Crystal record: Ga2SbB2As5 (Imm2)

This crystal was built from Ga2AlB2As5 (Cm; itself made from GaAs by substitution) by rearranging the Al and Ga atoms into a pattern of space group Imm2, then replacing Al by Sb.

VASP relaxed the cell in r2SCAN, with PBE PAW potentials (B, Ga_d, As, Sb), a 520 eV cutoff, Gaussian smearing of 0.1 eV. A copy was also relaxed with PBEsol (VASP) and the machine-learned potential MACE-MPA-0.

Computing times, on virtual CPUs of a shared Intel Xeon server
Method | k-points | One run
r2SCAN (VASP) | 8×8×8 | 3.6 min on 4 CPUs
PBEsol (VASP) | 8×8×8 | 3.2 min on 4 CPUs
MACE-MPA-0 | n/a | under 1 s on 1 CPU
One run is the wall time to compute the 10-atom cell from scratch, at fixed geometry with those k-points, plus any analysis of its bands, orbitals and charges, which differs between methods.

The density of states is a broadened average over interpolated bands, and can be 20% or more from the value at the Fermi level itself.

The crystal is orthorhombic (Imm2). Its primitive cell in extended XYZ format, in Å:
10
Lattice="0 0 3.7064 0 -5.0557 0 10.5709 2.5279 -1.8532" pbc="T T T"
B 6.647 -2.453 1.853
B 8.174 0.075 0
Ga 4.617 0.029 0
Ga 10.204 -2.498 1.853
Sb 2.125 -2.285 1.853
As 10.024 1.027 0
As 2.125 -4.176 0
As 4.797 -1.501 1.853
As 6.634 1.463 0
As 8.187 -1.065 1.853

Property | Method and value
Formation energy (eV/atom) | r2SCAN gives −0.017, PBEsol gives 0.054, MACE-MPA-0 gives 0.051
Volume per atom (Å³) | r2SCAN gives 19.81, PBEsol gives 19.42, MACE-MPA-0 gives 20.41
Bulk modulus (GPa) | MACE-MPA-0 gives 54
Density of states at E_F (states/eV per atom) | r2SCAN gives 0.05, PBEsol gives 0.12

It has no band gap in r2SCAN.

At 0 K, MACE-MPA-0 finds no imaginary vibration in a supercell of 80 atoms.